Crystal record: Ba2Ca2SeSTe2 (Pm)

Ba2Ca2SeSTe2 was derived from BaSrSeTe (R3m) by replacing Sr by Ca, then rearranging the Se and Te atoms into a pattern of space group Pm, then making a 1 + 1 superlattice of Se and S (010) planes (on the ordered crystal's own axes).

The geometry is from r2SCAN (VASP, 520 eV cutoff) under symmetry constraints. Single-point runs followed with the hybrid HSE06 (VASP). Values from PBEsol (VASP) follow a separate relaxation.

Computing times, on virtual CPUs of a shared AMD EPYC server
Method | k-points | One run
r2SCAN (VASP) | 6×4×4 | not given
r2SCAN (GPAW) | 6×4×4 | 11 min on 8 CPUs
PBEsol (VASP) | 6×4×4 | not given
LMBJ (VASP) | 6×4×4 | not given
GLLB-SC (GPAW) | 6×4×4 | 10 min on 2 CPUs
sX-LDA (VASP) | 4×2×2 | not given
HSE06 (VASP) | 4×2×2 | not given
One run is the wall time to compute the 8-atom cell from scratch, at fixed geometry with those k-points, plus any analysis of its bands, orbitals and charges, which differs between methods.

Spin-orbit coupling is left out of the properties listed below, though the crystal holds Te. The formation energy's elemental references include the S8 molecule.

The crystal is monoclinic (Pm). Its primitive cell in extended XYZ format, in Å:
8
Lattice="0 0 -4.5458 2.6118 -7.4699 0 -7.9076 -0.0029 0" pbc="T T T"
S -5.268 -1.952 0
Te -1.315 -1.951 -2.273
Te -0.022 -5.304 0
Ca -6.429 -3.56 -2.273
Ca -2.834 -3.624 0
Se -3.974 -5.285 -2.273
Ba -5.179 -7.335 0
Ba -1.456 -7.446 -2.273

Method | Band gap (eV) | Formation energy (eV/atom) | Volume per atom (Å³) | Harmonic-mean hole mass (m_e)
r2SCAN | 1.82 | −2.146 | 33.57 | 0.48
HSE06 | 2.23 | n/a | n/a | n/a
PBEsol | 1.25 | −1.866 | 32.13 | 0.40

In r2SCAN the gap is direct in this ordered cell; the valence edge is mainly Te p; the conduction edge is mainly Ba d and Ca d. GLLB-SC in the program GPAW disagrees on the band gap, giving 3.07 eV.

At 0 K, the machine-learned potential PET-OMAD-S finds no imaginary vibration in a supercell of 16 atoms.